Relaxed structures: Hf2Cd

Films of Hf2Cd with (001) faces were cut to different thicknesses. Each has the bulk's composition, and bare surfaces. The in-plane lattice was held at the bulk's, and all atoms relaxed.

The (001) surface of Hf2Cd (I4/mmm), 6.9 Å film, relaxed in PBE:
3
Lattice="3.0995 0 0 0 3.0995 0 0 0 17.7261" pbc="T T F"
Hf 0 0 6.655
Cd 1.55 1.55 8.863
Hf 0 0 11.071

The (001) surface of Hf2Cd (I4/mmm), 13.7 Å film, relaxed in PBE:
6
Lattice="3.0995 0 0 0 3.0995 0 0 0 24.5962" pbc="T T F"
Hf 0 0 6.724
Cd 1.55 1.55 8.898
Hf 0 0 11.237
Hf 1.55 1.55 13.359
Cd 0 0 15.698
Hf 1.55 1.55 17.872

The (001) surface of Hf2Cd (I4/mmm), 20.6 Å film, relaxed in PBE:
9
Lattice="3.0995 0 0 0 3.0995 0 0 0 31.4663" pbc="T T F"
Hf 0 0 6.715
Cd 1.55 1.55 8.887
Hf 0 0 11.22
Hf 1.55 1.55 13.349
Cd 0 0 15.733
Hf 1.55 1.55 18.118
Hf 0 0 20.247
Cd 1.55 1.55 22.58
Hf 0 0 24.752
